Crystal record: Ni2TeSe3S3 (P-31m)

Ni2TeSe3S3 was derived from Pd2TeSe6 (P-31m) by replacing Pd by Ni, then making a 2 + 2 superlattice of Se and S (0001) planes (on the ordered crystal's own axes).

Method
We optimised the atoms and lattice with plane-wave PBEsol in our DFT code, keeping the symmetry. We then ran the hybrid HSE06 (our DFT code) on the result.

Computing times, on virtual CPUs of a shared AMD EPYC server
Method | k-points | One run
PBEsol (our DFT code) | 6×6×3 | 55 s on 1 CPU
r2SCAN (GPAW) | 6×6×3 | not given
TASK (VASP) | 6×6×3 | not given
HSE06 (our DFT code) | 6×6×3 | 1.8 min on 8 CPUs
PBEsol+DMFT (w2dynamics) | 6×6×4 | not given
One run is the wall time to compute the 18-atom cell from scratch, at fixed geometry with those k-points, plus any analysis of its bands, orbitals and charges, which differs between methods. DMFT's k-points and times are for primitive cells, which can have fewer atoms, and one run covers its bands and all the iterations of its loop.

PBEsol: This metal's shear constants change too much with the k-mesh or smearing to give. The properties listed below are for a state with no moment on Ni. The formation energy's elemental references include the S8 molecule. HSE06 tends to make a metal's bands too wide and its moments too large, so a GGA is often nearer to measurement. The density of states is a broadened average over interpolated bands, and can be 20% or more from the value at the Fermi level itself.

Structure
The crystal is trigonal (P-31m). Its primitive cell in extended XYZ format, in Å:
18
Lattice="6.4251 0 0 -3.2125 5.5643 0 0 0 9.0423" pbc="T T T"
S -1.301 2.254 1.356
S -1.911 3.31 3.165
S 1.911 3.31 1.356
S 1.301 2.254 3.165
S 2.603 0 1.356
S 3.822 0 3.165
Se -1.155 2.001 5.707
Se -2.057 3.563 7.856
Se 2.057 3.563 5.707
Se 1.155 2.001 7.856
Se 2.31 0 5.707
Se 4.115 0 7.856
Ni 0 3.71 0.147
Ni 0 3.71 4.374
Ni 3.213 1.855 0.147
Ni 3.213 1.855 4.374
Te 0 0 0.288
Te 0 0 4.234

Properties
Method | Formation energy (eV/atom) | Volume per atom (Å³) | Bulk modulus (GPa) | Density of states within 0.4 eV of E_F (states/eV per atom)
PBEsol | −0.161 | 17.96 | 68 | 0.58
HSE06 | n/a | n/a | n/a | 0.49

It has no band gap in PBEsol, and the states at the Fermi level are mainly Ni d, Se p and S p. It has none in HSE06 either. The machine-learned potential MACE-MPA-0 has no result, as it relaxes the crystal to another structure. Dynamical mean-field theory (PBEsol+DMFT in w2dynamics; U = 8.5 eV and J = 0.93 eV on Ni d; a static U of 3 eV on S p and 3 eV on Se p and 2 eV on Te p) describes the paramagnet at 600 K. Such results depend on U and J, and some true Mott insulators stay metals. The paramagnet is a Fermi liquid. It has a mass enhancement of 1.3 and no large unscreened d moment.

Stability
At 0 K, PBEsol finds no imaginary vibration at the zone centre.